Relaxed structures: IrCo

Films of IrCo with (001) faces were cut to different thicknesses. Each has the bulk's composition, and bare surfaces. The in-plane lattice was held at the bulk's, and all atoms relaxed.

The (001) surface of IrCo (I41/amd), 3.7 Å film, spin-polarized, relaxed in PBEsol:
4
Lattice="3.6182 0 0 0 3.6182 0 0 0 14.8536" pbc="T T F"
Co 1.809 0 6.634
Ir 0 1.809 6.555
Co 0 0 8.219
Ir 1.809 1.809 8.299

The (001) surface of IrCo (I41/amd), 5.6 Å film, spin-polarized, relaxed in PBEsol:
6
Lattice="3.6182 0 0 0 3.6182 0 0 0 16.7072" pbc="T T F"
Ir 0 1.809 6.548
Co 1.809 0 6.584
Co 0 0 8.354
Ir 1.809 1.809 8.354
Co 0 1.809 10.123
Ir 1.809 0 10.159

The (001) surface of IrCo (I41/amd), 7.4 Å film, spin-polarized, relaxed in PBEsol:
8
Lattice="3.6182 0 0 0 3.6182 0 0 0 18.5608" pbc="T T F"
Co 1.809 0 6.58
Ir 0 1.809 6.556
Co 0 0 8.323
Ir 1.809 1.809 8.343
Ir 1.809 0 10.217
Co 0 1.809 10.238
Ir 0 0 12.004
Co 1.809 1.809 11.981

The (001) surface of IrCo (I41/amd), 9.3 Å film, spin-polarized, relaxed in PBEsol (doubtful):
10
Lattice="3.6182 0 0 0 3.6182 0 0 0 20.4144" pbc="T T F"
Co 1.809 0 6.584
Ir 0 1.809 6.566
Co 0 0 8.309
Ir 1.809 1.809 8.359
Ir 1.809 0 10.207
Co 0 1.809 10.207
Ir 0 0 12.056
Co 1.809 1.809 12.105
Co 1.809 0 13.831
Ir 0 1.809 13.849
